Relaxed structures: SmOF

Films of SmOF with (010) faces were cut to different thicknesses. Each has the bulk's composition, and bare surfaces. The in-plane lattice was held at the bulk's, and all atoms relaxed.

SmOF (Pnma), spin-polarized, relaxed in r2SCAN:
{"group": "Pnma", "cell": {"a": 6.244, "b": 3.745, "c": 6.832}, "sites": [["F", "4c", 0.0253, 0.75, 0.6619], ["O", "4c", 0.1491, 0.75, 0.0805], ["Sm", "4c", 0.223, 0.25, 0.8998]]}

The (010) surface of SmOF (Pnma), 3.7 Å film, spin-polarized, relaxed in PBEsol:
12
Lattice="6.8286 0 0 0 6.1411 0 0 0 14.8516" pbc="T T F"
F 4.346 0.38 6.382
O 0.78 0.629 6.435
F 5.897 3.451 6.382
O 2.634 3.7 6.435
Sm 2.576 1.632 7.166
Sm 0.838 4.703 7.166
Sm 5.99 1.438 7.686
Sm 4.252 4.509 7.686
O 4.195 2.441 8.416
O 6.048 5.512 8.416
F 0.931 2.69 8.47
F 2.483 5.761 8.47

The (010) surface of SmOF (Pnma), 3.7 Å film, spin-polarized, relaxed in r2SCAN:
12
Lattice="6.8319 0 0 0 6.2436 0 0 0 14.8516" pbc="T T F"
F 4.376 0.354 6.433
O 0.757 0.652 6.411
F 5.871 3.475 6.433
O 2.659 3.774 6.411
Sm 2.591 1.681 7.078
Sm 0.825 4.803 7.078
Sm 6.007 1.441 7.774
Sm 4.241 4.563 7.774
O 4.173 2.47 8.441
F 0.96 2.768 8.419
O 6.075 5.592 8.441
F 2.455 5.89 8.419

The (010) surface of SmOF (Pnma), 5.6 Å film, spin-polarized, relaxed in PBEsol:
18
Lattice="6.8286 0 0 0 6.1411 0 0 0 16.7033" pbc="T T F"
O 0.759 0.812 6.384
O 2.655 3.883 6.384
Sm 2.724 1.725 6.584
Sm 0.691 4.795 6.584
F 4.504 0.229 6.729
F 5.739 3.3 6.729
Sm 6.11 1.414 8.352
O 3.881 2.254 8.352
F 1.185 2.794 8.352
Sm 4.133 4.485 8.352
O 6.362 5.324 8.352
F 2.229 5.864 8.352
F 4.504 0.229 9.975
F 5.739 3.3 9.975
Sm 2.724 1.725 10.12
Sm 0.691 4.795 10.12
O 0.759 0.812 10.319
O 2.655 3.883 10.319

The (010) surface of SmOF (Pnma), 7.4 Å film, spin-polarized, relaxed in PBEsol:
24
Lattice="6.8286 0 0 0 6.1411 0 0 0 18.5549" pbc="T T F"
O 0.697 0.659 6.4
O 2.718 3.729 6.4
F 4.505 0.134 6.645
F 5.738 3.204 6.645
Sm 2.676 1.561 6.729
Sm 0.738 4.631 6.729
Sm 6.117 1.272 8.135
Sm 4.125 4.343 8.135
F 1.142 2.763 8.306
F 2.273 5.833 8.306
O 3.928 2.127 8.44
O 6.315 5.198 8.44
O 0.513 0.944 10.115
O 2.901 4.014 10.115
F 4.556 0.308 10.249
F 5.687 3.379 10.249
Sm 2.703 1.798 10.42
Sm 0.711 4.869 10.42
Sm 6.091 1.51 11.826
Sm 4.152 4.58 11.826
F 1.09 2.937 11.91
F 2.324 6.007 11.91
O 4.111 2.412 12.154
O 6.132 5.482 12.154
